Relaxed structures: InZnSiN3

Superlattices of InZnSiN3 and InMgSiN3 were built with (001) interfaces. Each has n planes of Zn and then n of Mg, and n was varied. Indices refer to the conventional cell of the ordered crystal (Cc). Each stands free: its atoms and lattice relaxed, so the two kinds of layer share one in-plane lattice. The two pure crystals are given unstrained, in the same structure.

In2MgZnSi2N6 (P1), 1 + 1 superlattice, relaxed in PBEsol (VASP):
12
Lattice="-0.002 -0.0025 -5.1562 2.8219 -4.9086 -0.0076 -5.6607 0.002 0.0041" pbc="T T T"
N -4.56 -1.426 -3.443
N 0.692 -4.88 -3.185
N -1.816 -3.509 -3.065
Mg 1.821 -3.261 -2.651
In -0.912 -1.599 -2.643
Si -3.761 -0.056 -2.649
N -3.846 -0.256 -0.866
N 1.715 -3.096 -0.58
N -0.712 -1.565 -0.487
In -1.893 -3.327 -0.072
Si -4.668 -1.614 -0.058
Zn 0.898 -4.861 -0.039

In2MgZnSi2N6 (P1), 2 + 2 superlattice, relaxed in r2SCAN (VASP):
24
Lattice="5.6705 -0.0027 -0.007 -2.8274 4.9142 0.0047 -0.0015 -0.004 10.2918" pbc="T T T"
N -1.72 3.487 1.703
N 3.537 0.022 2.017
N 1.033 1.39 2.067
Mg 4.686 1.656 2.472
In 1.942 3.289 2.514
Si -0.935 4.854 2.506
N -1.049 4.664 4.277
N 4.574 1.837 4.526
N 2.142 3.32 4.684
Mg 3.733 0.048 5.052
In 0.919 1.579 5.097
Si -1.825 3.285 5.079
N -1.692 3.474 6.858
N 3.531 0.063 7.108
N 1.005 1.393 7.266
In 1.936 3.327 7.631
Zn 4.651 1.634 7.696
Si -0.917 4.855 7.659
N -1.007 4.641 9.43
N 4.554 1.808 9.733
N 2.138 3.345 9.796
In 0.953 1.579 10.193
Si -1.838 3.297 10.23
Zn 3.743 0.032 10.274

In2MgZnSi2N6 (P1), 2 + 2 superlattice, relaxed in PBEsol (VASP):
24
Lattice="5.6622 -0.002 -0.0083 -2.8226 4.9075 0.0055 -0.0038 -0.0036 10.3078" pbc="T T T"
N -1.726 3.479 1.706
N 3.538 0.014 2.012
N 1.034 1.395 2.061
Mg 4.681 1.653 2.472
In 1.94 3.281 2.525
Si -0.934 4.848 2.508
N -1.048 4.664 4.285
N 4.577 1.832 4.527
N 2.135 3.31 4.688
Mg 3.729 0.049 5.062
In 0.919 1.577 5.111
Si -1.821 3.279 5.089
N -1.691 3.463 6.874
N 3.533 0.069 7.118
N 0.995 1.399 7.275
In 1.931 3.324 7.646
Zn 4.643 1.636 7.711
Si -0.916 4.852 7.674
N -1.002 4.642 9.45
N 4.544 1.798 9.742
N 2.122 3.346 9.803
In 0.95 1.581 10.212
Si -1.841 3.293 10.245
Zn 3.734 0.03 10.293
